Relaxed structures: PdSe2

The amount of Co in PdSe2 was varied, by putting it in place of one Pd atom in cells of 24 and 12 atoms. In each cell the atoms and the lattice relaxed.

Co substituting for Pd in PdSe2 (Pa-3), 12.5% Co, relaxed in PBE (Quantum ESPRESSO):
{"group": "R-3", "cell": {"a": 8.772, "c": 21.617}, "sites": [["Co", "3b", 0, 0, 0.5], ["Pd", "3a", 0, 0, 0], ["Pd", "9d", 0, 0.5, 0.5], ["Pd", "9e", 0, 0.5, 0], ["Se", "6c", 0, 0, 0.193], ["Se", "6c", 0, 0, 0.3058], ["Se", "18f", 0.0145, 0.7549, 0.0645], ["Se", "18f", 0.0162, 0.774, 0.5604]]}

Co substituting for Pd in PdSe2 (Pa-3), 25% Co, relaxed in PBE (Quantum ESPRESSO):
{"group": "R-3", "cell": {"a": 8.672, "c": 10.734}, "sites": [["Co", "3b", 0, 0, 0.5], ["Pd", "9d", 0, 0.5, 0.5], ["Se", "6c", 0, 0, 0.1132], ["Se", "18f", 0.0127, 0.2433, 0.3793]]}
